Relaxed structures: Nb8Co4SnSb3

Biaxial strain was applied to Nb8Co4SnSb3 in the (100) plane. Positive strain is tensile. Indices refer to the conventional cell of the ordered crystal (Cm). The atoms and the rest of the lattice relaxed, so that the only stress is the imposed one.

Nb8Co4SnSb3 (Cm), relaxed in r2SCAN:
{"group": "Cm", "cell": {"a": 10.793, "b": 7.381, "c": 7.837, "beta": 115.76}, "sites": [["Co", "2a", 0.2156, 0.5, 0.8208], ["Co", "2a", 0.2156, 0, 0.8209], ["Co", "4b", 0.0323, 0.2494, 0.179], ["Nb", "2a", 0.0069, 0, 0.4125], ["Nb", "2a", 0.0075, 0.5, 0.4114], ["Nb", "2a", 0.4655, 0.5, 0.9456], ["Nb", "2a", 0.4668, 0, 0.9469], ["Nb", "4b", 0.2438, 0.2503, 0.5876], ["Nb", "4b", 0.2843, 0.2497, 0.0548], ["Sb", "2a", 0.2199, 0, 0.2936], ["Sb", "4b", 0.0298, 0.2501, 0.7058], ["Sn", "2a", 0.2215, 0.5, 0.2938]]}

Nb8Co4SnSb3 (Cm), relaxed in HSE06:
{"group": "Cm", "cell": {"a": 10.716, "b": 7.32, "c": 7.844, "beta": 115.9}, "sites": [["Co", "2a", 0.2142, 0, 0.8254], ["Co", "2a", 0.2146, 0.5, 0.8254], ["Co", "4b", 0.033, 0.2492, 0.1736], ["Nb", "2a", 0.0085, 0, 0.4164], ["Nb", "2a", 0.0088, 0.5, 0.4151], ["Nb", "2a", 0.4636, 0.5, 0.9443], ["Nb", "2a", 0.4651, 0, 0.9462], ["Nb", "4b", 0.2426, 0.2502, 0.5845], ["Nb", "4b", 0.2862, 0.2496, 0.056], ["Sb", "2a", 0.2186, 0, 0.2923], ["Sb", "4b", 0.0311, 0.2503, 0.707], ["Sn", "2a", 0.2206, 0.5, 0.2927]]}

Nb8Co4SnSb3 (Cm), -1.2% biaxial strain in the (100) plane, relaxed in r2SCAN:
{"group": "Cm", "cell": {"a": 10.822, "b": 7.293, "c": 7.744, "beta": 115.16}, "sites": [["Co", "2a", 0.2164, 0, 0.8186], ["Co", "2a", 0.2165, 0.5, 0.8187], ["Co", "4b", 0.0315, 0.2494, 0.1814], ["Nb", "2a", 0.0041, 0, 0.4111], ["Nb", "2a", 0.0047, 0.5, 0.4102], ["Nb", "2a", 0.4655, 0.5, 0.9442], ["Nb", "2a", 0.4668, 0, 0.9456], ["Nb", "4b", 0.2466, 0.2501, 0.5892], ["Nb", "4b", 0.2845, 0.2494, 0.0558], ["Sb", "2a", 0.2188, 0, 0.2929], ["Sb", "4b", 0.0309, 0.2502, 0.7065], ["Sn", "2a", 0.2202, 0.5, 0.2931]]}

Nb8Co4SnSb3 (Cm), -1.2% biaxial strain in the (100) plane, relaxed in PBEsol:
{"group": "Cm", "cell": {"a": 10.889, "b": 7.278, "c": 7.594, "beta": 115.91}, "sites": [["Co", "2a", 0.2033, 0, 0.8129], ["Co", "2a", 0.2078, 0.5, 0.8139], ["Co", "4b", 0.041, 0.2484, 0.1882], ["Nb", "2a", 0.005, 0, 0.4029], ["Nb", "2a", 0.005, 0.5, 0.3995], ["Nb", "2a", 0.4636, 0, 0.9428], ["Nb", "2a", 0.4637, 0.5, 0.9408], ["Nb", "4b", 0.2468, 0.2495, 0.5995], ["Nb", "4b", 0.2875, 0.2478, 0.0571], ["Sb", "2a", 0.2232, 0, 0.2963], ["Sb", "4b", 0.0266, 0.2518, 0.7026], ["Sn", "2a", 0.2246, 0.5, 0.2961]]}

Nb8Co4SnSb3 (Cm), -1.2% biaxial strain in the (100) plane, relaxed in HSE06:
{"group": "Cm", "cell": {"a": 10.737, "b": 7.232, "c": 7.75, "beta": 115.32}, "sites": [["Co", "2a", 0.2149, 0, 0.8244], ["Co", "2a", 0.2153, 0.5, 0.8241], ["Co", "4b", 0.0324, 0.2493, 0.1748], ["Nb", "2a", 0.0061, 0, 0.4154], ["Nb", "2a", 0.0066, 0.5, 0.4141], ["Nb", "2a", 0.4638, 0.5, 0.9432], ["Nb", "2a", 0.4654, 0, 0.9451], ["Nb", "4b", 0.2448, 0.25, 0.5855], ["Nb", "4b", 0.2862, 0.2496, 0.057], ["Sb", "2a", 0.2177, 0, 0.2916], ["Sb", "4b", 0.032, 0.2504, 0.7078], ["Sn", "2a", 0.2196, 0.5, 0.2921]]}

Nb8Co4SnSb3 (Cm), -2.4% biaxial strain in the (100) plane, relaxed in r2SCAN:
{"group": "Cm", "cell": {"a": 11.04, "b": 7.204, "c": 7.649, "beta": 114.42}, "sites": [["Co", "2a", 0.1865, 0, 0.7782], ["Co", "2a", 0.2219, 0.5, 0.8045], ["Co", "4b", 0.0406, 0.2399, 0.2124], ["Nb", "2a", 0.4596, 0, 0.9504], ["Nb", "2a", 0.4692, 0.5, 0.9458], ["Nb", "2a", 0.4959, 0.5, 0.4037], ["Nb", "2a", 0.4976, 0, 0.3956], ["Nb", "4b", 0.2553, 0.2477, 0.603], ["Nb", "4b", 0.2888, 0.236, 0.0473], ["Sb", "2a", 0.221, 0, 0.2939], ["Sb", "4b", 0.0311, 0.2615, 0.7099], ["Sn", "2a", 0.2169, 0.5, 0.2827]]}

Nb8Co4SnSb3 (Cm), -2.4% biaxial strain in the (100) plane, relaxed in PBEsol:
{"group": "Cm", "cell": {"a": 10.969, "b": 7.19, "c": 7.501, "beta": 114.22}, "sites": [["Co", "2a", 0.1862, 0, 0.7827], ["Co", "2a", 0.2193, 0.5, 0.8075], ["Co", "4b", 0.0425, 0.2409, 0.2092], ["Nb", "2a", 0.4583, 0, 0.9484], ["Nb", "2a", 0.469, 0.5, 0.9438], ["Nb", "2a", 0.496, 0.5, 0.4031], ["Nb", "2a", 0.4971, 0, 0.3941], ["Nb", "4b", 0.2552, 0.2484, 0.6032], ["Nb", "4b", 0.2894, 0.2368, 0.0499], ["Sb", "2a", 0.2217, 0, 0.2952], ["Sb", "4b", 0.0303, 0.2615, 0.7088], ["Sn", "2a", 0.2179, 0.5, 0.2826]]}

Nb8Co4SnSb3 (Cm), -2.4% biaxial strain in the (100) plane, relaxed in HSE06 (doubtful: the cell's symmetry or starting geometry may have kept it from a lower structure):
{"group": "Cm", "cell": {"a": 10.962, "b": 7.144, "c": 7.656, "beta": 114.36}, "sites": [["Co", "2a", 0.1845, 0, 0.7745], ["Co", "2a", 0.2258, 0.5, 0.808], ["Co", "4b", 0.0392, 0.2366, 0.213], ["Nb", "2a", 0.4596, 0, 0.9497], ["Nb", "2a", 0.4683, 0.5, 0.9454], ["Nb", "2a", 0.4947, 0.5, 0.4042], ["Nb", "2a", 0.4965, 0, 0.3983], ["Nb", "4b", 0.256, 0.247, 0.6023], ["Nb", "4b", 0.2899, 0.2329, 0.0466], ["Sb", "2a", 0.2204, 0, 0.2933], ["Sb", "4b", 0.0326, 0.2625, 0.7109], ["Sn", "2a", 0.2147, 0.5, 0.2809]]}

Nb8Co4SnSb3 (Cm), -3.6% biaxial strain in the (100) plane, relaxed in r2SCAN:
{"group": "Cm", "cell": {"a": 11.111, "b": 7.116, "c": 7.555, "beta": 113.85}, "sites": [["Co", "2a", 0.187, 0, 0.7759], ["Co", "2a", 0.2208, 0.5, 0.803], ["Co", "4b", 0.041, 0.2399, 0.2147], ["Nb", "2a", 0.458, 0, 0.9494], ["Nb", "2a", 0.4683, 0.5, 0.944], ["Nb", "2a", 0.4934, 0.5, 0.4042], ["Nb", "2a", 0.495, 0, 0.3947], ["Nb", "4b", 0.2581, 0.2475, 0.6036], ["Nb", "4b", 0.2898, 0.2368, 0.048], ["Sb", "2a", 0.2195, 0, 0.2921], ["Sb", "4b", 0.0326, 0.2618, 0.7115], ["Sn", "2a", 0.2152, 0.5, 0.2807]]}

Nb8Co4SnSb3 (Cm), -3.6% biaxial strain in the (100) plane, relaxed in PBEsol:
{"group": "Cm", "cell": {"a": 11.045, "b": 7.101, "c": 7.41, "beta": 113.49}, "sites": [["Co", "2a", 0.1879, 0, 0.7775], ["Co", "2a", 0.2172, 0.5, 0.8039], ["Co", "4b", 0.0428, 0.2412, 0.2136], ["Nb", "2a", 0.457, 0, 0.9481], ["Nb", "2a", 0.467, 0.5, 0.9427], ["Nb", "2a", 0.4924, 0.5, 0.4035], ["Nb", "2a", 0.4931, 0, 0.3938], ["Nb", "4b", 0.2593, 0.2486, 0.6037], ["Nb", "4b", 0.2907, 0.2376, 0.0502], ["Sb", "2a", 0.2191, 0, 0.2921], ["Sb", "4b", 0.0327, 0.261, 0.7118], ["Sn", "2a", 0.2154, 0.5, 0.2798]]}

Nb8Co4SnSb3 (Cm), -3.6% biaxial strain in the (100) plane, relaxed in HSE06:
{"group": "Cm", "cell": {"a": 11.028, "b": 7.056, "c": 7.562, "beta": 113.86}, "sites": [["Co", "2a", 0.1851, 0, 0.7761], ["Co", "2a", 0.2255, 0.5, 0.8067], ["Co", "4b", 0.0391, 0.237, 0.214], ["Nb", "2a", 0.4577, 0, 0.9476], ["Nb", "2a", 0.4681, 0.5, 0.9426], ["Nb", "2a", 0.4928, 0.5, 0.4056], ["Nb", "2a", 0.4936, 0, 0.3958], ["Nb", "4b", 0.2588, 0.246, 0.6033], ["Nb", "4b", 0.2907, 0.2345, 0.0478], ["Sb", "2a", 0.2185, 0, 0.2915], ["Sb", "4b", 0.0342, 0.2635, 0.712], ["Sn", "2a", 0.2132, 0.5, 0.2798]]}

Nb8Co4SnSb3 (Cm), -3.6% biaxial strain in the (100) plane, other dimensions held, relaxed in r2SCAN:
{"group": "Cm", "cell": {"a": 10.718, "b": 7.116, "c": 7.556, "beta": 114.92}, "sites": [["Co", "2a", 0.2124, 0, 0.8138], ["Co", "2a", 0.2135, 0.5, 0.8137], ["Co", "4b", 0.0346, 0.249, 0.1868], ["Nb", "2a", 0.0004, 0, 0.4077], ["Nb", "2a", 0.0005, 0.5, 0.4058], ["Nb", "2a", 0.4657, 0.5, 0.9412], ["Nb", "2a", 0.4669, 0, 0.9431], ["Nb", "4b", 0.2508, 0.2499, 0.5933], ["Nb", "4b", 0.2844, 0.2489, 0.0578], ["Sb", "2a", 0.2188, 0, 0.2935], ["Sb", "4b", 0.0309, 0.2507, 0.7056], ["Sn", "2a", 0.2202, 0.5, 0.294]]}

Nb8Co4SnSb3 (Cm), -3.6% biaxial strain in the (100) plane, other dimensions held, relaxed in PBEsol:
{"group": "Cm", "cell": {"a": 10.698, "b": 7.101, "c": 7.409, "beta": 115.1}, "sites": [["Co", "2a", 0.1919, 0, 0.8074], ["Co", "2a", 0.2101, 0.5, 0.8104], ["Co", "4b", 0.0453, 0.2454, 0.1936], ["Nb", "2a", 0.0009, 0.5, 0.3941], ["Nb", "2a", 0.0017, 0, 0.4027], ["Nb", "2a", 0.4619, 0, 0.9438], ["Nb", "2a", 0.4681, 0.5, 0.9404], ["Nb", "4b", 0.2505, 0.2476, 0.6023], ["Nb", "4b", 0.2866, 0.2456, 0.0563], ["Sb", "2a", 0.2251, 0, 0.2989], ["Sb", "4b", 0.0256, 0.2571, 0.7011], ["Sn", "2a", 0.2246, 0.5, 0.2956]]}

Nb8Co4SnSb3 (Cm), -3.6% biaxial strain in the (100) plane, other dimensions held, relaxed in HSE06:
{"group": "Cm", "cell": {"a": 10.64, "b": 7.056, "c": 7.562, "beta": 115.05}, "sites": [["Co", "2a", 0.2141, 0, 0.8227], ["Co", "2a", 0.2145, 0.5, 0.8224], ["Co", "4b", 0.0331, 0.2493, 0.177], ["Nb", "2a", 0.0024, 0, 0.4128], ["Nb", "2a", 0.0027, 0.5, 0.4117], ["Nb", "2a", 0.4639, 0.5, 0.9397], ["Nb", "2a", 0.4654, 0, 0.9417], ["Nb", "4b", 0.2487, 0.2497, 0.588], ["Nb", "4b", 0.2862, 0.2496, 0.0599], ["Sb", "2a", 0.2172, 0, 0.2919], ["Sb", "4b", 0.0325, 0.2504, 0.7071], ["Sn", "2a", 0.2189, 0.5, 0.2929]]}
